Relaxed structures: InN

In InN, one In atom in 24 was replaced by Y or Re. All runs used one cell of 48 atoms, in which the atoms and the lattice relaxed.

Y substituting for In in InN (P63mc), 1 in 24, relaxed in r2SCAN:
{"group": "R3", "cell": {"a": 12.327, "c": 17.165}, "sites": [["In", "3a", 0, 0, 0.1659], ["In", "3a", 0, 0, 0.5012], ["In", "9b", 0, 0.8306, 0.6652], ["In", "9b", 0.0002, 0.4993, 0.8325], ["In", "9b", 0.0003, 0.3334, 0.6657], ["In", "9b", 0.0003, 0.8335, 0.9999], ["In", "9b", 0.0023, 0.5018, 0.1652], ["In", "9b", 0.1662, 0.1659, 0.333], ["In", "9b", 0.1671, 0.8312, 0.8326], ["N", "3a", 0, 0, 0.2925], ["N", "3a", 0, 0, 0.6288], ["N", "3a", 0, 0, 0.9609], ["N", "9b", 0.0002, 0.8269, 0.7912], ["N", "9b", 0.0003, 0.3328, 0.7924], ["N", "9b", 0.0013, 0.5003, 0.959], ["N", "9b", 0.0014, 0.8348, 0.1262], ["N", "9b", 0.166, 0.1644, 0.4597], ["N", "9b", 0.1667, 0.8331, 0.9594], ["N", "9b", 0.167, 0.3344, 0.6251], ["Y", "3a", 0, 0, 0.83]]}

Y substituting for In in InN (P63mc), 1 in 24, relaxed in PBEsol:
{"group": "R3", "cell": {"a": 12.292, "c": 17.138}, "sites": [["In", "3a", 0, 0, 0.3325], ["In", "3a", 0, 0, 0.6679], ["In", "9b", 0, 0.8307, 0.8321], ["In", "9b", 0.0002, 0.4994, 0.9992], ["In", "9b", 0.0002, 0.3334, 0.8324], ["In", "9b", 0.0003, 0.8335, 0.1665], ["In", "9b", 0.0022, 0.5017, 0.3319], ["In", "9b", 0.1662, 0.1659, 0.4996], ["In", "9b", 0.1671, 0.8313, 0.9993], ["N", "3a", 0, 0, 0.1274], ["N", "3a", 0, 0, 0.459], ["N", "3a", 0, 0, 0.7953], ["N", "9b", 0.0002, 0.8273, 0.958], ["N", "9b", 0.0003, 0.3329, 0.959], ["N", "9b", 0.0012, 0.5003, 0.1256], ["N", "9b", 0.0014, 0.8347, 0.2927], ["N", "9b", 0.166, 0.1645, 0.6262], ["N", "9b", 0.1667, 0.8332, 0.126], ["N", "9b", 0.167, 0.3343, 0.7918], ["Y", "3a", 0, 0, 0.997]]}

Y substituting for In in InN (P63mc), 1 in 24, relaxed in r2SCAN+rVV10:
{"group": "R3", "cell": {"a": 12.295, "c": 17.114}, "sites": [["In", "3a", 0, 0, 0.3325], ["In", "3a", 0, 0, 0.668], ["In", "9b", 0, 0.8305, 0.8318], ["In", "9b", 0.0003, 0.4994, 0.9991], ["In", "9b", 0.0003, 0.3334, 0.8323], ["In", "9b", 0.0003, 0.8335, 0.1665], ["In", "9b", 0.0024, 0.5018, 0.3318], ["In", "9b", 0.1662, 0.1659, 0.4997], ["In", "9b", 0.1671, 0.8312, 0.9993], ["N", "3a", 0, 0, 0.1275], ["N", "3a", 0, 0, 0.4592], ["N", "3a", 0, 0, 0.7956], ["N", "9b", 0.0002, 0.8267, 0.9578], ["N", "9b", 0.0004, 0.3329, 0.9591], ["N", "9b", 0.0013, 0.5003, 0.1256], ["N", "9b", 0.0014, 0.8349, 0.2928], ["N", "9b", 0.166, 0.1643, 0.6264], ["N", "9b", 0.1667, 0.8331, 0.1261], ["N", "9b", 0.167, 0.3344, 0.7918], ["Y", "3a", 0, 0, 0.9965]]}

Y substituting for In in InN (P63mc), 1 in 24, relaxed in HSE06:
{"group": "R3", "cell": {"a": 12.294, "c": 17.112}, "sites": [["In", "3a", 0, 0, 0.1658], ["In", "3a", 0, 0, 0.501], ["In", "9b", 0, 0.8306, 0.6652], ["In", "9b", 0.0002, 0.4993, 0.8324], ["In", "9b", 0.0003, 0.3334, 0.6657], ["In", "9b", 0.0003, 0.8335, 0.9999], ["In", "9b", 0.0024, 0.5018, 0.1652], ["In", "9b", 0.1662, 0.1659, 0.3329], ["In", "9b", 0.167, 0.8312, 0.8326], ["N", "3a", 0, 0, 0.2925], ["N", "3a", 0, 0, 0.6287], ["N", "3a", 0, 0, 0.9611], ["N", "9b", 0.0002, 0.8268, 0.7912], ["N", "9b", 0.0003, 0.3328, 0.7924], ["N", "9b", 0.0012, 0.5003, 0.959], ["N", "9b", 0.0014, 0.8348, 0.1262], ["N", "9b", 0.166, 0.1644, 0.4597], ["N", "9b", 0.1667, 0.8331, 0.9594], ["N", "9b", 0.167, 0.3343, 0.6252], ["Y", "3a", 0, 0, 0.8301]]}

Re substituting for In in InN (P63mc), 1 in 24, spin-polarized, relaxed in r2SCAN:
{"group": "R3", "cell": {"a": 12.287, "c": 17.227}, "sites": [["In", "3a", 0, 0, 0.3334], ["In", "3a", 0, 0, 0.6644], ["In", "9b", 0.0001, 0.8332, 0.4995], ["In", "9b", 0.0003, 0.5007, 0.9999], ["In", "9b", 0.0004, 0.8325, 0.1654], ["In", "9b", 0.0005, 0.3337, 0.1668], ["In", "9b", 0.0008, 0.499, 0.3342], ["In", "9b", 0.1654, 0.3343, 0], ["In", "9b", 0.1656, 0.1652, 0.8312], ["N", "3a", 0, 0, 0.1102], ["N", "3a", 0, 0, 0.4593], ["N", "3a", 0, 0, 0.7907], ["N", "9b", 0.0002, 0.4999, 0.792], ["N", "9b", 0.0003, 0.3339, 0.2928], ["N", "9b", 0.0003, 0.5003, 0.4601], ["N", "9b", 0.0011, 0.8321, 0.6256], ["N", "9b", 0.1491, 0.1489, 0.963], ["N", "9b", 0.1668, 0.6678, 0.9578], ["N", "9b", 0.1668, 0.8329, 0.4598], ["Re", "3a", 0, 0, 0.9976]]}

Re substituting for In in InN (P63mc), 1 in 24, spin-polarized, relaxed in PBEsol (doubtful):
{"group": "R3", "cell": {"a": 12.251, "c": 17.19}, "sites": [["In", "3a", 0, 0, 0.167], ["In", "3a", 0, 0, 0.4977], ["In", "9b", 0, 0.8332, 0.333], ["In", "9b", 0.0005, 0.5006, 0.8334], ["In", "9b", 0.0005, 0.8331, 0.9985], ["In", "9b", 0.0006, 0.4993, 0.1678], ["In", "9b", 0.0008, 0.3338, 0.0005], ["In", "9b", 0.1658, 0.1654, 0.6644], ["In", "9b", 0.1659, 0.3345, 0.8335], ["N", "3a", 0, 0, 0.2928], ["N", "3a", 0, 0, 0.624], ["N", "3a", 0, 0, 0.9416], ["N", "9b", 0.0001, 0.4999, 0.6254], ["N", "9b", 0.0002, 0.5, 0.2937], ["N", "9b", 0.0006, 0.3334, 0.4597], ["N", "9b", 0.0009, 0.8319, 0.459], ["N", "9b", 0.1486, 0.1485, 0.7958], ["N", "9b", 0.1668, 0.833, 0.2933], ["N", "9b", 0.1669, 0.6676, 0.791], ["Re", "3a", 0, 0, 0.8296]]}

Re substituting for In in InN (P63mc), 1 in 24, spin-polarized, relaxed in r2SCAN+rVV10:
{"group": "R3", "cell": {"a": 12.254, "c": 17.177}, "sites": [["In", "3a", 0, 0, 0.1668], ["In", "3a", 0, 0, 0.4978], ["In", "9b", 0.0003, 0.5005, 0.8333], ["In", "9b", 0.0005, 0.8328, 0.9988], ["In", "9b", 0.0005, 0.3337, 0.0001], ["In", "9b", 0.0007, 0.4992, 0.1675], ["In", "9b", 0.1655, 0.3343, 0.8333], ["In", "9b", 0.1657, 0.1653, 0.6646], ["In", "9b", 0.1664, 0.6667, 0.9995], ["N", "3a", 0, 0, 0.2927], ["N", "3a", 0, 0, 0.6241], ["N", "3a", 0, 0, 0.9436], ["N", "9b", 0.0001, 0.334, 0.1261], ["N", "9b", 0.0002, 0.5003, 0.2935], ["N", "9b", 0.0004, 0.5, 0.6252], ["N", "9b", 0.001, 0.832, 0.459], ["N", "9b", 0.1495, 0.1493, 0.7962], ["N", "9b", 0.1668, 0.6677, 0.7912], ["N", "9b", 0.1668, 0.8329, 0.2932], ["Re", "3a", 0, 0, 0.8307]]}
